Relaxed structures: ScInN2

In ScInN2, every In atom was replaced by Al, Ga or Y. Each began in the structure of ScInN2, and the atoms and the lattice relaxed within its symmetry.

ScAlN2 (C2/m), relaxed in LDA (VASP):
{"group": "C2/m", "cell": {"a": 9.961, "b": 3.002, "c": 5.223, "beta": 99.46}, "sites": [["Al", "4i", 0.1266, 0, 0.3771], ["N", "2a", 0, 0, 0], ["N", "2d", 0, 0.5, 0.5], ["N", "4i", 0.2442, 0.5, 0.2696], ["Sc", "4i", 0.1256, 0.5, 0.8686]]}

ScGaN2 (C2/m), relaxed in LDA (VASP):
{"group": "C2/m", "cell": {"a": 10.132, "b": 3.062, "c": 5.288, "beta": 98.82}, "sites": [["Ga", "4i", 0.1274, 0, 0.3731], ["N", "2a", 0, 0, 0], ["N", "2d", 0, 0.5, 0.5], ["N", "4i", 0.246, 0.5, 0.2607], ["Sc", "4i", 0.124, 0.5, 0.8654]]}

ScYN2 (C2/m), relaxed in LDA (VASP):
{"group": "C2/m", "cell": {"a": 10.869, "b": 3.28, "c": 5.697, "beta": 100.11}, "sites": [["N", "2a", 0, 0, 0], ["N", "2d", 0, 0.5, 0.5], ["N", "4i", 0.2461, 0, 0.7673], ["Sc", "4i", 0.1267, 0.5, 0.88], ["Y", "4i", 0.1244, 0, 0.3712]]}

ScGaN2 (C2/m), held on the lattice of ScInN2, relaxed in LDA (VASP):
{"group": "C2/m", "cell": {"a": 10.617, "b": 3.211, "c": 5.525, "beta": 99.17}, "sites": [["Ga", "4i", 0.1333, 0, 0.3754], ["N", "2a", 0, 0, 0], ["N", "2d", 0, 0.5, 0.5], ["N", "4i", 0.2484, 0.5, 0.2637], ["Sc", "4i", 0.1192, 0.5, 0.8592]]}
